Relaxed structures: Ba2HfTaO6

A uniaxial stress strained Ba2HfTaO6 along [001]. Positive strain is tensile. The atoms and the rest of the lattice relaxed, so that the only stress is the imposed one.

Ba2HfTaO6 (P4/mmm), relaxed in PBE (GPAW):
{"group": "P4/mmm", "cell": {"a": 4.169, "c": 8.346}, "sites": [["Ba", "2g", 0, 0, 0.2486], ["Hf", "1d", 0.5, 0.5, 0.5], ["O", "2e", 0, 0.5, 0.5], ["O", "2f", 0, 0.5, 0], ["O", "2h", 0.5, 0.5, 0.2448], ["Ta", "1c", 0.5, 0.5, 0]]}

Ba2HfTaO6 (P4/mmm), -1.2% uniaxial strain along [001], relaxed in PBE (GPAW):
{"group": "P4/mmm", "cell": {"a": 4.179, "c": 8.246}, "sites": [["Ba", "2g", 0, 0, 0.2488], ["Hf", "1d", 0.5, 0.5, 0.5], ["O", "2e", 0, 0.5, 0.5], ["O", "2f", 0, 0.5, 0], ["O", "2h", 0.5, 0.5, 0.245], ["Ta", "1c", 0.5, 0.5, 0]]}

Ba2HfTaO6 (P4/mmm), -2.4% uniaxial strain along [001], relaxed in PBE (GPAW):
{"group": "P4/mmm", "cell": {"a": 4.19, "c": 8.146}, "sites": [["Ba", "2g", 0, 0, 0.249], ["Hf", "1d", 0.5, 0.5, 0.5], ["O", "2e", 0, 0.5, 0.5], ["O", "2f", 0, 0.5, 0], ["O", "2h", 0.5, 0.5, 0.2453], ["Ta", "1c", 0.5, 0.5, 0]]}

Ba2HfTaO6 (P4/mmm), -3.6% uniaxial strain along [001], relaxed in PBE (GPAW):
{"group": "P4/mmm", "cell": {"a": 4.201, "c": 8.046}, "sites": [["Ba", "2g", 0, 0, 0.249], ["Hf", "1d", 0.5, 0.5, 0.5], ["O", "2e", 0, 0.5, 0.5], ["O", "2f", 0, 0.5, 0], ["O", "2h", 0.5, 0.5, 0.2454], ["Ta", "1c", 0.5, 0.5, 0]]}

Ba2HfTaO6 (P4/mmm), -3.6% uniaxial strain along [001], other dimensions held, relaxed in PBE (GPAW):
{"group": "P4/mmm", "cell": {"a": 4.169, "c": 8.046}, "sites": [["Ba", "2g", 0, 0, 0.2492], ["Hf", "1d", 0.5, 0.5, 0.5], ["O", "2e", 0, 0.5, 0.5], ["O", "2f", 0, 0.5, 0], ["O", "2h", 0.5, 0.5, 0.2455], ["Ta", "1c", 0.5, 0.5, 0]]}
